Ag2Pd7Sn3 (P3m1)

Ag2Pd7Sn3 was built from Ag2Cu7Sn3 (P3m1; itself made from Cu3Sn by substitution) by replacing Cu by Pd.

The geometry is from PBEsol (VASP, 500 eV cutoff) under symmetry constraints. Values from the machine-learned potential MACE-MPA-0 follow a separate relaxation.

Computing times, on virtual CPUs of a shared server
Method | k-points | One run
PBEsol (VASP) | 8×8×3 | 2.9 min on 2 CPUs
MACE-MPA-0 | n/a | under 1 s on 1 CPU
One run is the wall time to compute the 12-atom cell from scratch, at fixed geometry with those k-points, plus any analysis of its bands, orbitals and charges, which differs between methods.

A machine-learned potential finds that this structure, once disturbed, distorts and gains at least 21 meV per atom. The density of states is a broadened average over interpolated bands, and can be 20% or more from the value at the Fermi level itself.

data_Ag2Pd7Sn3
_symmetry_space_group_name_H-M 'P3m1'
_symmetry_Int_Tables_number 156
_cell_length_a 4.499
_cell_length_b 4.499
_cell_length_c 11.089
_cell_angle_alpha 90
_cell_angle_beta 90
_cell_angle_gamma 120
loop_
_atom_site_label
_atom_site_fract_x
_atom_site_fract_y
_atom_site_fract_z
Pd1 0.3333 0.6667 0.8375
Pd2 0 0 0.744
Pd3 0.6667 0.3333 0.9156
Pd4 0 0 0.4962
Pd5 0.6667 0.3333 0.4156
Pd6 0.3333 0.6667 0.5925
Pd7 0.3333 0.6667 0.088
Ag1 0.6667 0.3333 0.1651
Ag2 0 0 0.2444
Sn1 0 0 0.9863
Sn2 0.6667 0.3333 0.6658
Sn3 0.3333 0.6667 0.349

Formation energy (eV/atom): PBEsol gives −0.395, MACE-MPA-0 gives −0.377
Volume per atom (Å³): PBEsol gives 16.20, MACE-MPA-0 gives 17.12
Density of states within 0.4 eV of E_F (states/eV per atom): PBEsol gives 0.41

It has no band gap in PBEsol, and the states at the Fermi level are mainly Pd d.

At 0 K, MACE-MPA-0 finds almost no stiffness against one strain.